Relaxed structures: SnZnTe2

Sheets with different numbers of (0001) layers were taken from layered SnZnTe2, stacked as in the bulk. Indices refer to the conventional cell of the ordered crystal (R3m). Each sheet stands free in vacuum, and its atoms and in-plane lattice relaxed.

SnZnTe2 (R3m), relaxed in PBE+D3(BJ) (VASP):
{"group": "R3m", "cell": {"a": 4.26, "c": 24.439}, "sites": [["Sn", "3a", 0, 0, 0.1037], ["Te", "3a", 0, 0, 0.6258], ["Te", "3a", 0, 0, 0.8353], ["Zn", "3a", 0, 0, 0.9929]]}

A sheet of SnZnTe2 (R3m), 1 layer, relaxed in PBE+D3(BJ) (VASP):
4
Lattice="4.278 0 0 -2.139 3.7048 0 0 0 18.0998" pbc="T T F"
Te 0 0 6.471
Sn 2.139 1.235 8.081
Zn 2.139 1.235 10.84
Te 0 0 11.572

A sheet of SnZnTe2 (R3m), 2 layers, relaxed in PBE+D3(BJ) (VASP):
8
Lattice="4.2834 0 0 -2.1417 3.7095 0 0 0 26.2503" pbc="T T F"
Te 0 0 6.447
Sn 2.142 1.237 8.045
Zn 2.142 1.237 10.787
Te 0 0 11.528
Te 2.142 1.237 14.671
Sn 0 2.473 16.271
Zn 0 2.473 19.026
Te 2.142 1.237 19.754

A sheet of SnZnTe2 (R3m), 3 layers, relaxed in PBE+D3(BJ) (VASP):
12
Lattice="4.2782 0 0 -2.1391 3.705 0 0 0 34.4008" pbc="T T F"
Te 0 0 6.427
Sn 2.139 1.235 8.018
Zn 2.139 1.235 10.752
Te 0 0 11.52
Te 2.139 1.235 14.645
Sn 0 2.47 16.235
Zn 0 2.47 18.965
Te 2.139 1.235 19.731
Te 0 2.47 22.845
Sn 0 0 24.443
Zn 0 0 27.189
Te 0 2.47 27.926
